Relaxed structures: IrRh

In IrRh, every Rh atom was replaced by Ni, Pd or Pt. Each began in the structure of IrRh, and the atoms and the lattice relaxed within its symmetry.

IrRh (P4/mmm), relaxed in optB86b-vdW (VASP):
{"group": "P4/mmm", "cell": {"a": 2.705, "c": 3.841}, "sites": [["Ir", "1d", 0.5, 0.5, 0.5], ["Rh", "1a", 0, 0, 0]]}

IrRh (P4/mmm), relaxed in N12 (VASP):
{"group": "P4/mmm", "cell": {"a": 2.693, "c": 3.826}, "sites": [["Ir", "1d", 0.5, 0.5, 0.5], ["Rh", "1a", 0, 0, 0]]}

IrRh (P4/mmm), relaxed in r2SCAN+rVV10 (our DFT code):
{"group": "P4/mmm", "cell": {"a": 2.689, "c": 3.822}, "sites": [["Ir", "1d", 0.5, 0.5, 0.5], ["Rh", "1a", 0, 0, 0]]}

IrRh (P4/mmm), relaxed in vdW-DF (SIESTA):
{"group": "P4/mmm", "cell": {"a": 2.755, "c": 3.907}, "sites": [["Ir", "1d", 0.5, 0.5, 0.5], ["Rh", "1a", 0, 0, 0]]}

IrNi (P4/mmm), relaxed in r2SCAN (our DFT code):
{"group": "P4/mmm", "cell": {"a": 2.651, "c": 3.528}, "sites": [["Ir", "1d", 0.5, 0.5, 0.5], ["Ni", "1a", 0, 0, 0]]}

IrNi (P4/mmm), relaxed in optB86b-vdW (VASP):
{"group": "P4/mmm", "cell": {"a": 2.657, "c": 3.557}, "sites": [["Ir", "1d", 0.5, 0.5, 0.5], ["Ni", "1a", 0, 0, 0]]}

IrNi (P4/mmm), relaxed in N12 (VASP):
{"group": "P4/mmm", "cell": {"a": 2.637, "c": 3.542}, "sites": [["Ir", "1d", 0.5, 0.5, 0.5], ["Ni", "1a", 0, 0, 0]]}

IrNi (P4/mmm), relaxed in r2SCAN+rVV10 (our DFT code):
{"group": "P4/mmm", "cell": {"a": 2.644, "c": 3.513}, "sites": [["Ir", "1d", 0.5, 0.5, 0.5], ["Ni", "1a", 0, 0, 0]]}

IrPd (P4/mmm), relaxed in r2SCAN (our DFT code):
{"group": "P4/mmm", "cell": {"a": 2.725, "c": 3.897}, "sites": [["Ir", "1d", 0.5, 0.5, 0.5], ["Pd", "1a", 0, 0, 0]]}

IrPd (P4/mmm), relaxed in optB86b-vdW (VASP):
{"group": "P4/mmm", "cell": {"a": 2.734, "c": 3.896}, "sites": [["Ir", "1d", 0.5, 0.5, 0.5], ["Pd", "1a", 0, 0, 0]]}

IrPd (P4/mmm), relaxed in N12 (VASP):
{"group": "P4/mmm", "cell": {"a": 2.717, "c": 3.892}, "sites": [["Ir", "1d", 0.5, 0.5, 0.5], ["Pd", "1a", 0, 0, 0]]}

IrPd (P4/mmm), relaxed in r2SCAN+rVV10 (our DFT code):
{"group": "P4/mmm", "cell": {"a": 2.717, "c": 3.88}, "sites": [["Ir", "1d", 0.5, 0.5, 0.5], ["Pd", "1a", 0, 0, 0]]}

IrPd (P4/mmm), relaxed in vdW-DF (SIESTA):
{"group": "P4/mmm", "cell": {"a": 2.777, "c": 3.998}, "sites": [["Ir", "1d", 0.5, 0.5, 0.5], ["Pd", "1a", 0, 0, 0]]}

IrPt (P4/mmm), relaxed in r2SCAN (our DFT code):
{"group": "P4/mmm", "cell": {"a": 2.764, "c": 3.86}, "sites": [["Ir", "1d", 0.5, 0.5, 0.5], ["Pt", "1a", 0, 0, 0]]}

IrPt (P4/mmm), relaxed in optB86b-vdW (VASP):
{"group": "P4/mmm", "cell": {"a": 2.769, "c": 3.881}, "sites": [["Ir", "1d", 0.5, 0.5, 0.5], ["Pt", "1a", 0, 0, 0]]}

IrPt (P4/mmm), relaxed in N12 (VASP):
{"group": "P4/mmm", "cell": {"a": 2.756, "c": 3.855}, "sites": [["Ir", "1d", 0.5, 0.5, 0.5], ["Pt", "1a", 0, 0, 0]]}

IrPt (P4/mmm), relaxed in r2SCAN+rVV10 (our DFT code):
{"group": "P4/mmm", "cell": {"a": 2.754, "c": 3.849}, "sites": [["Ir", "1d", 0.5, 0.5, 0.5], ["Pt", "1a", 0, 0, 0]]}

IrNi (P4/mmm), held on the lattice of IrRh, spin-polarized, relaxed in r2SCAN (our DFT code):
{"group": "P4/mmm", "cell": {"a": 2.697, "c": 3.834}, "sites": [["Ir", "1d", 0.5, 0.5, 0.5], ["Ni", "1a", 0, 0, 0]]}

IrNi (P4/mmm), held on the lattice of IrRh, spin-polarized, relaxed in PBEsol (our DFT code):
{"group": "P4/mmm", "cell": {"a": 2.686, "c": 3.813}, "sites": [["Ir", "1d", 0.5, 0.5, 0.5], ["Ni", "1a", 0, 0, 0]]}

IrNi (P4/mmm), held on the lattice of IrRh, spin-polarized, relaxed in optB86b-vdW (VASP):
{"group": "P4/mmm", "cell": {"a": 2.705, "c": 3.841}, "sites": [["Ir", "1d", 0.5, 0.5, 0.5], ["Ni", "1a", 0, 0, 0]]}

IrNi (P4/mmm), held on the lattice of IrRh, spin-polarized, relaxed in N12 (VASP):
{"group": "P4/mmm", "cell": {"a": 2.693, "c": 3.826}, "sites": [["Ir", "1d", 0.5, 0.5, 0.5], ["Ni", "1a", 0, 0, 0]]}

IrNi (P4/mmm), held on the lattice of IrRh, spin-polarized, relaxed in r2SCAN+rVV10 (our DFT code):
{"group": "P4/mmm", "cell": {"a": 2.689, "c": 3.822}, "sites": [["Ir", "1d", 0.5, 0.5, 0.5], ["Ni", "1a", 0, 0, 0]]}
